Relaxed structures: YB2C2

In YB2C2, every Y atom was replaced by Sc, La or Lu. Each began in the structure of YB2C2, and the atoms and the lattice relaxed within its symmetry.

YB2C2 (I4/mcm), relaxed in rev-vdW-DF2 (VASP):
{"group": "I4/mcm", "cell": {"a": 5.338, "c": 7.109}, "sites": [["B", "8h", 0.137, 0.363, 0], ["C", "8h", 0.1621, 0.3379, 0.5], ["Y", "4a", 0, 0, 0.25]]}

YB2C2 (I4/mcm), relaxed in LAK (VASP):
{"group": "I4/mcm", "cell": {"a": 5.346, "c": 7.282}, "sites": [["B", "8h", 0.1368, 0.3632, 0], ["C", "8h", 0.1619, 0.3381, 0.5], ["Y", "4a", 0, 0, 0.25]]}

YB2C2 (I4/mcm), relaxed in OFR2 (VASP):
{"group": "I4/mcm", "cell": {"a": 5.35, "c": 7.104}, "sites": [["B", "8h", 0.1372, 0.3628, 0], ["C", "8h", 0.1619, 0.3381, 0.5], ["Y", "4a", 0, 0, 0.25]]}

ScB2C2 (I4/mcm), relaxed in PBEsol (our DFT code):
{"group": "I4/mcm", "cell": {"a": 5.257, "c": 6.424}, "sites": [["B", "8h", 0.1351, 0.3649, 0], ["C", "8h", 0.1638, 0.3362, 0.5], ["Sc", "4a", 0, 0, 0.25]]}

ScB2C2 (I4/mcm), relaxed in rev-vdW-DF2 (VASP):
{"group": "I4/mcm", "cell": {"a": 5.272, "c": 6.494}, "sites": [["B", "8h", 0.1359, 0.3641, 0], ["C", "8h", 0.1632, 0.3368, 0.5], ["Sc", "4a", 0, 0, 0.25]]}

ScB2C2 (I4/mcm), relaxed in LAK (VASP):
{"group": "I4/mcm", "cell": {"a": 5.272, "c": 6.662}, "sites": [["B", "8h", 0.1356, 0.3644, 0], ["C", "8h", 0.1634, 0.3366, 0.5], ["Sc", "4a", 0, 0, 0.25]]}

ScB2C2 (I4/mcm), relaxed in HSE06 (our DFT code):
{"group": "I4/mcm", "cell": {"a": 5.245, "c": 6.555}, "sites": [["B", "8h", 0.1354, 0.3646, 0], ["C", "8h", 0.1638, 0.3362, 0.5], ["Sc", "4a", 0, 0, 0.25]]}

LaB2C2 (I4/mcm), relaxed in r2SCAN (our DFT code):
{"group": "I4/mcm", "cell": {"a": 5.389, "c": 8.009}, "sites": [["B", "8h", 0.1378, 0.3622, 0], ["C", "8h", 0.1611, 0.3389, 0.5], ["La", "4a", 0, 0, 0.25]]}

LaB2C2 (I4/mcm), relaxed in PBEsol (our DFT code):
{"group": "I4/mcm", "cell": {"a": 5.376, "c": 7.843}, "sites": [["B", "8h", 0.1373, 0.3627, 0], ["C", "8h", 0.1616, 0.3384, 0.5], ["La", "4a", 0, 0, 0.25]]}

LaB2C2 (I4/mcm), relaxed in rev-vdW-DF2 (VASP):
{"group": "I4/mcm", "cell": {"a": 5.392, "c": 7.919}, "sites": [["B", "8h", 0.1381, 0.3619, 0], ["C", "8h", 0.161, 0.339, 0.5], ["La", "4a", 0, 0, 0.25]]}

LaB2C2 (I4/mcm), relaxed in LAK (VASP):
{"group": "I4/mcm", "cell": {"a": 5.409, "c": 8.106}, "sites": [["B", "8h", 0.1381, 0.3619, 0], ["C", "8h", 0.1605, 0.3395, 0.5], ["La", "4a", 0, 0, 0.25]]}

LaB2C2 (I4/mcm), relaxed in HSE06 (our DFT code):
{"group": "I4/mcm", "cell": {"a": 5.374, "c": 7.953}, "sites": [["B", "8h", 0.1378, 0.3622, 0], ["C", "8h", 0.1611, 0.3389, 0.5], ["La", "4a", 0, 0, 0.25]]}

LuB2C2 (I4/mcm), relaxed in PBEsol (our DFT code):
{"group": "I4/mcm", "cell": {"a": 5.294, "c": 6.785}, "sites": [["B", "8h", 0.1355, 0.3645, 0], ["C", "8h", 0.1633, 0.3367, 0.5], ["Lu", "4a", 0, 0, 0.25]]}

LuB2C2 (I4/mcm), relaxed in rev-vdW-DF2 (VASP):
{"group": "I4/mcm", "cell": {"a": 5.31, "c": 6.865}, "sites": [["B", "8h", 0.1363, 0.3637, 0], ["C", "8h", 0.1628, 0.3372, 0.5], ["Lu", "4a", 0, 0, 0.25]]}

LuB2C2 (I4/mcm), relaxed in LAK (VASP):
{"group": "I4/mcm", "cell": {"a": 5.312, "c": 6.985}, "sites": [["B", "8h", 0.1359, 0.3641, 0], ["C", "8h", 0.1628, 0.3372, 0.5], ["Lu", "4a", 0, 0, 0.25]]}

LuB2C2 (I4/mcm), relaxed in OFR2 (VASP):
{"group": "I4/mcm", "cell": {"a": 5.32, "c": 6.857}, "sites": [["B", "8h", 0.1364, 0.3636, 0], ["C", "8h", 0.1627, 0.3373, 0.5], ["Lu", "4a", 0, 0, 0.25]]}

LuB2C2 (I4/mcm), relaxed in HSE06 (our DFT code):
{"group": "I4/mcm", "cell": {"a": 5.291, "c": 6.952}, "sites": [["B", "8h", 0.1358, 0.3642, 0], ["C", "8h", 0.1631, 0.3369, 0.5], ["Lu", "4a", 0, 0, 0.25]]}

LaB2C2 (I4/mcm), held on the lattice of YB2C2, relaxed in r2SCAN (our DFT code):
{"group": "I4/mcm", "cell": {"a": 5.331, "c": 7.199}, "sites": [["B", "8h", 0.1354, 0.3646, 0], ["C", "8h", 0.1623, 0.3377, 0.5], ["La", "4a", 0, 0, 0.25]]}

LaB2C2 (I4/mcm), held on the lattice of YB2C2, relaxed in PBEsol (our DFT code):
{"group": "I4/mcm", "cell": {"a": 5.324, "c": 7.048}, "sites": [["B", "8h", 0.1351, 0.3649, 0], ["C", "8h", 0.1625, 0.3375, 0.5], ["La", "4a", 0, 0, 0.25]]}

LaB2C2 (I4/mcm), held on the lattice of YB2C2, relaxed in rev-vdW-DF2 (VASP):
{"group": "I4/mcm", "cell": {"a": 5.338, "c": 7.11}, "sites": [["B", "8h", 0.1359, 0.3641, 0], ["C", "8h", 0.162, 0.338, 0.5], ["La", "4a", 0, 0, 0.25]]}

LaB2C2 (I4/mcm), held on the lattice of YB2C2, relaxed in LAK (VASP):
{"group": "I4/mcm", "cell": {"a": 5.346, "c": 7.282}, "sites": [["B", "8h", 0.1357, 0.3643, 0], ["C", "8h", 0.1618, 0.3382, 0.5], ["La", "4a", 0, 0, 0.25]]}

LaB2C2 (I4/mcm), held on the lattice of YB2C2, relaxed in HSE06 (our DFT code):
{"group": "I4/mcm", "cell": {"a": 5.315, "c": 7.17}, "sites": [["B", "8h", 0.1357, 0.3643, 0], ["C", "8h", 0.1623, 0.3377, 0.5], ["La", "4a", 0, 0, 0.25]]}
